Triclinic Ba2YLuO5 from first principles

This crystal was modelled from Ba2Lu2O5 (Ima2) by replacing 50% of the Lu by Y in an ordered pattern.

Method
The geometry is from HSE06 (our DFT code, 420 eV cutoff). Values from r2SCAN (our DFT code) and the hybrid B3LYP+SOC (our DFT code) follow a separate relaxation.

Computing times, on virtual CPUs of a shared AMD EPYC server
Method | k-points | One run
HSE06 (our DFT code) | 3×3×3 | 2.3 min on 2 CPUs
r2SCAN (our DFT code) | 4×4×4 | 4.2 min on 1 CPU
SCAN+rVV10 (VASP) | 4×4×4 | not given
r2SCAN+D3(BJ)-ATM (our DFT code) | 4×4×4 | 1.9 min on 1 CPU
B3LYP+SOC (our DFT code) | 3×3×3 | 4.1 min on 16 CPUs
One run is the wall time to compute the 18-atom cell from scratch, at fixed geometry with those k-points, plus any analysis of its bands, orbitals and charges, which differs between methods. Semilocal runs correct the energies, forces and stresses of HSE06 (our DFT code) and B3LYP+SOC (our DFT code) for a coarse k-mesh, and a single run's time leaves them out.

B3LYP is a global hybrid with parameters that were fitted to molecules. The HSE06 k-mesh is coarse, which can put its gap about 0.05 eV off.

Structure
The crystal is triclinic, P1 (No. 1), with a = 6.180 Å, b = 6.364 Å, c = 9.418 Å, α = 109.7°, β = 109.1°, γ = 90.0°. Its sites are O (0.127, 0.388, 0.500), (0.619, 0.617, 0.500), (0.234, 0.734, 0.975), (0.259, 0.264, 0.024), (0.757, 0.256, 0.025), (0.732, 0.744, 0.976), (0.332, 0.929, 0.725), (0.605, 0.068, 0.272), (0.107, 0.710, 0.280), (0.829, 0.292, 0.724); Ba (0.893, 0.918, 0.787), (0.108, 0.082, 0.213), (0.608, 0.633, 0.213), (0.395, 0.367, 0.787); Lu (0.492, 0.999, 0.999), (0.285, 0.682, 0.501); Y (0.993, 1/2, 0.001), (0.783, 0.318, 0.499). Ba has 7 O at 2.64 to 2.96 Å.

Properties
Method | Band gap (eV) | Formation energy (eV/atom) | Volume per atom (Å³) | Harmonic-mean electron mass (m_e)
HSE06 | 4.02 | −3.187 | 18.15 | n/a
r2SCAN | 2.84 | −3.367 | 18.18 | 0.545
B3LYP+SOC | 4.29 | n/a | 18.71 | n/a

In HSE06 the gap is direct.

Stability
At 0 K, HSE06 finds no imaginary vibration at the zone centre.